Computed properties of TiNbW2Al12 (I4/mmm)

TiNbW2Al12 was derived from TiTaAl6 (P4/mmm) by replacing Ta by W, then replacing 50% of the Ti by Nb in an ordered pattern.

Method
Structure relaxed by PBEsol in a DFT program. Relaxed separately: the machine-learned potential PET-OMat-S and r2SCAN.

Computing times, on virtual CPUs of a shared Intel Xeon (Granite Rapids) server
Method | k-points | One run
PBEsol | 6×6×6 | 66 s on 1 CPU
r2SCAN | 6×6×6 | 47 s on 1 CPU
PET-OMat-S | n/a | under 1 s on 1 CPU
One run is the wall time to compute the 16-atom cell from scratch, at fixed geometry with those k-points, plus any analysis of its bands, orbitals and charges, which differs between methods.

The density of states is a broadened average over interpolated bands, and can be 20% or more from the value at the Fermi level itself.

Properties
Property | Method and value
Formation energy (eV/atom) | PBEsol gives −0.281, PET-OMat-S gives −0.280, r2SCAN gives −0.321
Volume per atom (Å³) | PBEsol gives 15.16, PET-OMat-S gives 15.53, r2SCAN gives 15.22
Bulk modulus (GPa) | PBEsol gives 138, PET-OMat-S gives 129
Density of states within 0.4 eV of E_F (states/eV per atom) | PBEsol gives 0.33, r2SCAN gives 0.27
Shear modulus (GPa) | PBEsol gives 99, PET-OMat-S gives 79

It has no band gap in PBEsol.

Stability
At 0 K, PBEsol finds no imaginary vibration at the zone centre. Its PBEsol energy of mixing from TiWAl6 and NbWAl6 in the P4/mmm structure is −5 meV/atom.

Structure
data_TiNbW2Al12
_symmetry_space_group_name_H-M 'I4/mmm'
_symmetry_Int_Tables_number 139
_cell_length_a 5.377
_cell_length_b 5.377
_cell_length_c 16.78
_cell_angle_alpha 90
_cell_angle_beta 90
_cell_angle_gamma 90
loop_
_atom_site_label
_atom_site_fract_x
_atom_site_fract_y
_atom_site_fract_z
Al1 0 0 0.251
Al2 0 0.5 0
Al3 0.249 0.249 0.1256
Nb1 0 0 0.5
Ti1 0 0 0
W1 0 0.5 0.25